Relaxed structures from a DFT study of ZnO (P63mc) with Ta on 2.78% of the Zn sites (1.2×10²¹ cm⁻³); periodic array of neutral dopants, at the undoped r2SCAN lattice

They can include metastable forms, forms that only their symmetry keeps from distorting, and reference structures, such as a clean host or a free molecule. Many lattices were held, and may come from another functional.

A doped cell (36 O, 1 Ta and 35 Zn atoms, net moment 0.9 μB), relaxed in r2SCAN on the undoped crystal's lattice:
72
Lattice="9.7064 0 0 4.8532 8.406 0 0 0 10.4233" pbc="T T T"
Zn 6.461 1.918 0.006
Zn 8.117 4.654 0.02
Zn 9.659 7.455 0.006
Zn 9.872 1.927 0.065
Zn 11.356 4.497 0.065
O 4.808 4.732 1.945
O 6.395 7.481 1.945
O 12.773 7.57 1.889
O 3.236 1.868 1.957
O 6.447 1.906 1.962
O 9.7 1.877 2.011
O 8.074 4.679 1.981
O 11.314 4.671 2.011
O 9.661 7.474 1.962
Zn 1.63 0.942 2.615
Zn 4.845 0.939 2.614
Zn 3.234 3.722 2.615
Zn 6.431 3.784 2.598
Zn 9.68 3.751 2.645
Zn 8.027 6.549 2.598
Zn 4.805 6.566 2.634
Zn 8.053 1.069 2.685
Zn 11.189 6.502 2.685
O 1.618 0.942 4.578
O 4.861 0.929 4.583
O 8.078 0.944 4.624
O 3.228 3.731 4.578
O 6.458 3.747 4.565
O 9.701 3.739 4.607
O 8.073 6.543 4.565
O 11.31 6.542 4.624
O 4.802 6.568 4.588
Zn 3.242 1.864 5.202
Zn 6.445 1.897 5.224
Zn 9.722 1.875 5.22
Zn 4.839 4.669 5.179
Zn 8.077 4.677 5.196
Zn 11.326 4.653 5.22
Zn 6.465 7.485 5.179
Zn 9.669 7.48 5.224
Zn 12.901 7.495 5.254
O 3.261 1.853 7.178
O 6.484 1.871 7.209
O 9.732 1.862 7.204
O 4.86 4.644 7.159
O 8.103 4.662 7.172
O 11.342 4.651 7.204
O 6.496 7.479 7.159
O 9.71 7.459 7.209
O 12.923 7.483 7.283
Zn 4.895 6.514 7.63
Zn 1.65 0.932 7.8
Zn 4.866 0.927 7.801
Zn 8.107 0.982 7.753
Zn 3.253 3.709 7.8
Zn 6.487 3.748 7.79
Zn 9.709 3.735 7.801
Zn 8.086 6.518 7.79
Zn 11.292 6.498 7.753
O 4.797 6.571 9.665
O 1.673 0.91 9.782
O 4.936 0.886 9.785
O 3.284 3.7 9.782
O 6.5 3.745 9.773
O 9.719 3.729 9.784
O 8.096 6.508 9.773
O 8.23 0.929 9.877
O 11.399 6.418 9.877
Zn 3.309 1.825 10.411
Zn 4.887 4.62 10.414
Zn 6.531 7.468 10.414
Ta 12.935 7.476 10.376

A doped cell (36 O, 1 Ta and 35 Zn atoms), relaxed in r2SCAN on the undoped crystal's lattice:
72
Lattice="9.7064 0 0 4.8532 8.406 0 0 0 10.4233" pbc="T T T"
Zn 6.384 1.943 0.032
Zn 9.794 1.943 0.032
Zn 4.875 4.557 0.032
Zn 11.303 4.557 0.032
Zn 8.089 4.67 0.025
Zn 6.58 7.51 0.032
Zn 9.598 7.51 0.032
O 12.942 7.472 1.764
O 3.235 1.868 1.949
O 6.479 1.854 1.974
O 9.698 1.854 1.974
O 4.845 4.684 1.974
O 8.089 4.67 1.984
O 11.332 4.684 1.974
O 6.455 7.472 1.974
O 9.723 7.472 1.974
Zn 1.633 0.943 2.616
Zn 4.838 0.943 2.616
Zn 3.235 3.719 2.616
Zn 6.475 3.738 2.617
Zn 9.702 3.738 2.617
Zn 8.089 6.533 2.617
Zn 8.089 1.025 2.691
Zn 4.932 6.492 2.691
Zn 11.245 6.492 2.691
O 1.623 0.937 4.577
O 4.848 0.937 4.577
O 8.089 0.913 4.628
O 3.235 3.73 4.577
O 6.469 3.735 4.578
O 9.708 3.735 4.578
O 4.835 6.549 4.628
O 8.089 6.54 4.578
O 11.342 6.549 4.628
Zn 3.235 1.868 5.208
Zn 6.447 1.876 5.199
Zn 9.73 1.876 5.199
Zn 4.848 4.646 5.199
Zn 11.329 4.646 5.199
Zn 8.089 4.67 5.19
Zn 6.49 7.488 5.199
Zn 9.688 7.488 5.199
Zn 12.942 7.472 5.288
O 3.235 1.868 7.182
O 6.452 1.876 7.186
O 9.726 1.876 7.186
O 4.851 4.649 7.186
O 11.327 4.649 7.186
O 8.089 4.67 7.164
O 6.488 7.485 7.186
O 9.69 7.485 7.186
O 12.942 7.472 7.363
Zn 8.089 1.005 7.659
Zn 4.915 6.502 7.659
Zn 11.262 6.502 7.659
Zn 1.632 0.942 7.8
Zn 4.839 0.942 7.8
Zn 3.235 3.72 7.8
Zn 6.485 3.744 7.784
Zn 9.692 3.744 7.784
Zn 8.089 6.521 7.784
O 1.603 0.925 9.783
O 4.868 0.925 9.783
O 8.089 0.876 9.807
O 6.489 3.747 9.766
O 9.688 3.747 9.766
O 3.235 3.753 9.783
O 8.089 6.517 9.766
O 4.803 6.567 9.807
O 11.374 6.567 9.807
Ta 12.942 7.472 10.313
Zn 3.235 1.868 10.404

A doped cell (36 O, 1 Ta and 35 Zn atoms), relaxed in r2SCAN on the undoped crystal's lattice:
72
Lattice="9.7064 0 0 4.8532 8.406 0 0 0 10.4233" pbc="T T T"
Zn 6.383 1.941 0.049
Zn 9.794 1.941 0.049
Zn 4.873 4.557 0.049
Zn 11.305 4.557 0.049
Zn 8.089 4.67 0.002
Zn 6.578 7.511 0.049
Zn 9.599 7.511 0.049
O 3.235 1.868 1.949
O 12.942 7.472 1.934
O 6.44 1.882 2.011
O 9.738 1.882 2.011
O 4.85 4.636 2.011
O 11.328 4.636 2.011
O 8.089 4.67 1.973
O 6.499 7.492 2.011
O 9.679 7.492 2.011
Zn 1.643 0.949 2.636
Zn 4.828 0.949 2.636
Zn 8.089 0.999 2.592
Zn 3.235 3.707 2.636
Zn 6.486 3.744 2.642
Zn 9.692 3.744 2.642
Zn 4.91 6.505 2.592
Zn 8.089 6.521 2.642
Zn 11.268 6.505 2.592
O 8.089 0.951 4.529
O 4.868 6.53 4.529
O 11.31 6.53 4.529
O 1.632 0.942 4.603
O 4.839 0.942 4.603
O 3.235 3.719 4.603
O 6.477 3.739 4.607
O 9.701 3.739 4.607
O 8.089 6.531 4.607
Zn 6.461 1.868 5.18
Zn 9.716 1.868 5.18
Zn 4.848 4.662 5.18
Zn 8.089 4.67 5.232
Zn 11.329 4.662 5.18
Zn 6.476 7.481 5.18
Zn 9.702 7.481 5.18
Zn 3.235 1.868 5.253
Zn 12.942 7.472 5.28
O 3.235 1.868 7.226
O 6.492 1.854 7.187
O 9.685 1.854 7.187
O 4.852 4.696 7.187
O 8.089 4.67 7.198
O 11.326 4.696 7.187
O 6.448 7.46 7.187
O 9.729 7.46 7.187
Zn 8.089 0.741 7.294
Zn 4.686 6.635 7.294
Zn 11.491 6.635 7.294
Zn 1.604 0.926 7.801
Zn 4.867 0.926 7.801
Zn 6.473 3.737 7.788
Zn 9.704 3.737 7.788
Zn 3.235 3.752 7.801
Zn 8.089 6.535 7.788
O 12.942 7.472 8.383
O 1.606 0.927 9.786
O 4.865 0.927 9.786
O 3.235 3.75 9.786
O 6.482 3.742 9.77
O 9.695 3.742 9.77
O 8.089 6.525 9.77
O 8.089 0.947 10.21
O 4.865 6.531 10.21
O 11.313 6.531 10.21
Ta 12.942 7.472 10.343
Zn 3.235 1.868 10.401
